Relaxed structures: ZnSe

A uniaxial stress strained ZnSe along [001]. Positive strain is tensile. The atoms and the rest of the lattice relaxed, so that the only stress is the imposed one.

ZnSe (F-43m), relaxed in rev-vdW-DF2 (CP2K):
{"group": "F-43m", "cell": {"a": 5.731}, "sites": [["Se", "4c", 0.25, 0.25, 0.25], ["Zn", "4a", 0, 0, 0]]}

ZnSe (F-43m), -0.8% uniaxial strain along [001], relaxed in PBEsol (GPAW):
{"group": "I-4m2", "cell": {"a": 3.993, "c": 5.585}, "sites": [["Se", "2d", 0, 0.5, 0.75], ["Zn", "2a", 0, 0, 0]]}

ZnSe (F-43m), -0.8% uniaxial strain along [001], relaxed in r2SCAN (VASP):
{"group": "I-4m2", "cell": {"a": 4.019, "c": 5.623}, "sites": [["Se", "2d", 0, 0.5, 0.75], ["Zn", "2a", 0, 0, 0]]}

ZnSe (F-43m), -0.8% uniaxial strain along [001], relaxed in rev-vdW-DF2 (CP2K):
{"group": "I-4m2", "cell": {"a": 4.065, "c": 5.686}, "sites": [["Se", "2c", 0, 0.5, 0.25], ["Zn", "2a", 0, 0, 0]]}

ZnSe (F-43m), -1.6% uniaxial strain along [001], relaxed in PBEsol (GPAW):
{"group": "I-4m2", "cell": {"a": 4.006, "c": 5.54}, "sites": [["Se", "2c", 0, 0.5, 0.25], ["Zn", "2a", 0, 0, 0]]}

ZnSe (F-43m), -1.6% uniaxial strain along [001], relaxed in r2SCAN (VASP):
{"group": "I-4m2", "cell": {"a": 4.031, "c": 5.577}, "sites": [["Se", "2c", 0, 0.5, 0.25], ["Zn", "2a", 0, 0, 0]]}

ZnSe (F-43m), -1.6% uniaxial strain along [001], relaxed in rev-vdW-DF2 (CP2K):
{"group": "I-4m2", "cell": {"a": 4.077, "c": 5.64}, "sites": [["Se", "2d", 0, 0.5, 0.75], ["Zn", "2a", 0, 0, 0]]}

ZnSe (F-43m), -2.4% uniaxial strain along [001], relaxed in PBEsol (GPAW):
{"group": "I-4m2", "cell": {"a": 4.018, "c": 5.495}, "sites": [["Se", "2c", 0, 0.5, 0.25], ["Zn", "2a", 0, 0, 0]]}

ZnSe (F-43m), -2.4% uniaxial strain along [001], relaxed in r2SCAN (VASP):
{"group": "I-4m2", "cell": {"a": 4.044, "c": 5.532}, "sites": [["Se", "2c", 0, 0.5, 0.25], ["Zn", "2a", 0, 0, 0]]}

ZnSe (F-43m), -2.4% uniaxial strain along [001], relaxed in rev-vdW-DF2 (CP2K):
{"group": "I-4m2", "cell": {"a": 4.09, "c": 5.594}, "sites": [["Se", "2d", 0, 0.5, 0.75], ["Zn", "2a", 0, 0, 0]]}

ZnSe (F-43m), -2.4% uniaxial strain along [001], other dimensions held, relaxed in PBEsol (GPAW):
{"group": "I-4m2", "cell": {"a": 3.981, "c": 5.495}, "sites": [["Se", "2c", 0, 0.5, 0.25], ["Zn", "2a", 0, 0, 0]]}

ZnSe (F-43m), -2.4% uniaxial strain along [001], other dimensions held, relaxed in r2SCAN (VASP):
{"group": "I-4m2", "cell": {"a": 4.008, "c": 5.532}, "sites": [["Se", "2c", 0, 0.5, 0.25], ["Zn", "2a", 0, 0, 0]]}

ZnSe (F-43m), -2.4% uniaxial strain along [001], other dimensions held, relaxed in rev-vdW-DF2 (CP2K):
{"group": "I-4m2", "cell": {"a": 4.053, "c": 5.594}, "sites": [["Se", "2d", 0, 0.5, 0.75], ["Zn", "2a", 0, 0, 0]]}
